Crystal record: Ag2HfMoF12 (Cmmm)

The starting structure is that of AgTaF6 (P4_2/mcm), with Ta replaced by equal parts of Hf and Mo in one ordered arrangement.

How was it computed?
The geometry is from rev-vdW-DF2 (Quantum ESPRESSO, 80 Ry cutoff) under symmetry constraints. Single-point runs followed with the hybrid HSE06 (VASP).

Computing times, on virtual CPUs of a shared server
Method | k-points | One run
rev-vdW-DF2 (Quantum ESPRESSO) | 5×5×2 | 7.2 min on 8 CPUs
r2SCAN (VASP) | 5×5×2 | not given
HSE06 (VASP) | 3×3×1 | not given
One run is the wall time to compute the 16-atom cell from scratch, at fixed geometry with those k-points, plus any analysis of its bands, orbitals and charges, which differs between methods.

The HSE06 k-mesh misses a band edge, which was reached by a step of 0.08 eV along the rev-vdW-DF2 bands.

Where are the atoms?
data_Ag2HfMoF12
_symmetry_space_group_name_H-M 'Cmmm'
_symmetry_Int_Tables_number 65
_cell_length_a 7.241
_cell_length_b 7.305
_cell_length_c 9.541
_cell_angle_alpha 90
_cell_angle_beta 90
_cell_angle_gamma 90
loop_
_atom_site_label
_atom_site_fract_x
_atom_site_fract_y
_atom_site_fract_z
F1 0 0.1815 0.1348
F2 0.1929 0 0.3484
F3 0.256 0 0
F4 0 0.2739 0.5
Mo1 0 0 0
Ag1 0 0.5 0.3074
Hf1 0 0 0.5

Hf has 6 F at 2.00 to 2.01 Å; Ag has 6 F at 2.26 to 2.85 Å; Mo has 6 F at 1.85 Å.

What does the calculation predict?
Property | Method and value
Band gap (eV) | rev-vdW-DF2 gives 0.07, HSE06 gives 0.76
Formation energy (eV/atom) | rev-vdW-DF2 gives −2.599
Volume per atom (Å³) | rev-vdW-DF2 gives 15.77

The rev-vdW-DF2 gap is so narrow that the bands may be crossed or inverted. In VASP, rev-vdW-DF2 gives a volume per atom of 15.24 Å³. The hybrid HSE06@PBE in the program GPAW has no result, as it needs a gap in the underlying bands, and they have none.